Relaxed structures: MoO3

Sheets with different numbers of (100) layers were taken from layered MoO3, stacked as in the bulk. Each sheet stands free in vacuum, and its atoms and in-plane lattice relaxed.

MoO3 (Pnma), relaxed in vdW-DF2 (SIESTA):
{"group": "Pnma", "cell": {"a": 14.69, "b": 3.742, "c": 4.022}, "sites": [["Mo", "4c", 0.104, 0.25, 0.079], ["O", "4c", 0.0652, 0.75, 0.9994], ["O", "4c", 0.0886, 0.25, 0.5199], ["O", "4c", 0.2207, 0.25, 0.0364]]}

A sheet of MoO3 (Pnma), 1 layer, relaxed in r2SCAN+rVV10 (VASP):
8
Lattice="3.6692 0 0 0 3.8726 0 0 0 19.2678" pbc="T T F"
O 0.917 0.132 6.493
Mo 0.917 0.272 8.157
O 0.917 2.014 8.397
O 2.752 3.862 8.702
O 0.917 0.01 10.566
O 2.752 1.859 10.871
Mo 2.752 3.6 11.111
O 2.752 3.741 12.775

A sheet of MoO3 (Pnma), 1 layer, relaxed in vdW-DF2 (SIESTA):
8
Lattice="3.7224 0 0 0 3.9804 0 0 0 19.2678" pbc="T T F"
O 0.931 0.137 6.348
Mo 0.931 0.283 8.062
O 0.931 2.063 8.31
O 2.792 3.964 8.648
O 0.931 0.016 10.619
O 2.792 1.917 10.957
Mo 2.792 3.697 11.206
O 2.792 3.844 12.92

A sheet of MoO3 (Pnma), 2 layers, relaxed in r2SCAN+rVV10 (VASP):
16
Lattice="3.6762 0 0 0 3.8861 0 0 0 26.3376" pbc="T T F"
O 0.919 0.133 6.571
Mo 0.919 0.284 8.234
O 0.919 2.024 8.465
O 2.757 3.881 8.776
O 0.919 0.006 10.62
O 2.757 1.864 10.926
Mo 2.757 3.6 11.159
O 2.757 3.753 12.825
O 0.919 1.81 13.513
Mo 0.919 1.657 15.179
O 0.919 3.807 15.412
O 2.757 1.949 15.717
O 0.919 1.938 17.562
O 2.757 0.081 17.872
Mo 2.757 2.227 18.103
O 2.757 2.076 19.767

A sheet of MoO3 (Pnma), 2 layers, relaxed in vdW-DF2 (SIESTA):
16
Lattice="3.7326 0 0 0 4.0042 0 0 0 26.3376" pbc="T T F"
O 0.933 0.144 6.21
Mo 0.933 0.305 7.922
O 0.933 2.082 8.159
O 2.799 3.997 8.502
O 0.933 0.007 10.441
O 2.799 1.924 10.781
Mo 2.799 3.698 11.018
O 2.799 3.859 12.732
O 0.933 1.857 13.606
Mo 0.933 1.696 15.32
O 0.933 3.926 15.557
O 2.799 2.009 15.897
O 0.933 1.995 17.836
O 2.799 0.08 18.179
Mo 2.799 2.307 18.415
O 2.799 2.147 20.128
